Trigonal B6Al2P7As from first principles

This crystal was derived from Ga6Al2P7As (P3m1; itself made from GaP by substitution) by replacing Ga by B.

How was it computed?
VASP relaxed the cell in r2SCAN, with PBE PAW potentials (B, Al, P, As), a 520 eV cutoff, Gaussian smearing of 0.1 eV. A copy was also relaxed with PBEsol (VASP) and the machine-learned potential PET-OMAD-S.

Computing times, on virtual CPUs of a shared Intel Xeon server
Method | k-points | One run
r2SCAN (VASP) | 11×11×2 | 4.9 min on 2 CPUs
PBEsol (VASP) | 11×11×2 | 3.1 min on 2 CPUs
r2SCAN+rVV10 (VASP) | 11×11×2 | 20 min on 2 CPUs
HSE06 (VASP) | 6×6×1 | 3.3 min on 12 CPUs
PET-OMAD-S | n/a | under 1 s on 1 CPU
One run is the wall time to compute the 16-atom cell from scratch, at fixed geometry with those k-points, plus any analysis of its bands, orbitals and charges, which differs between methods.

The formation energy's elemental references include orthorhombic P. The density of states is a broadened average over interpolated bands, and can be 20% or more from the value at the Fermi level itself.

What does the calculation predict?
Property | r2SCAN | PBEsol | PET-OMAD-S
Formation energy (eV/atom) | −0.260 | −0.198 | −0.224
Volume per atom (Å³) | 13.81 | 13.51 | 13.54
Bulk modulus (GPa) | n/a | n/a | 126
Density of states within 0.4 eV of E_F (states/eV per atom) | 0.14 | 0.22 | n/a

It has no band gap in r2SCAN.

What is known of its stability?
At 0 K, PET-OMAD-S finds no imaginary vibration in a supercell of 64 atoms.

Where are the atoms?
The crystal is trigonal, P3m1 (No. 156), with a = 3.337 Å, c = 22.912 Å. Its sites are Al 1b (1/3, 2/3, 0.9974), 1a (0, 0, 0.6181); P 1a (0, 0, 0.7796), 1b (1/3, 2/3, 0.8945), 1a (0, 0, 0.5146), 1b (1/3, 2/3, 0.6660), 1a (0, 0, 0.2847), 1b (1/3, 2/3, 0.3996), 1b (1/3, 2/3, 0.1696); B 1a (0, 0, 0.8666), 1b (1/3, 2/3, 0.7520), 1a (0, 0, 0.3715), 1b (1/3, 2/3, 0.4866), 1a (0, 0, 0.1427), 1b (1/3, 2/3, 0.2566); As 1a (0, 0, 0.0520).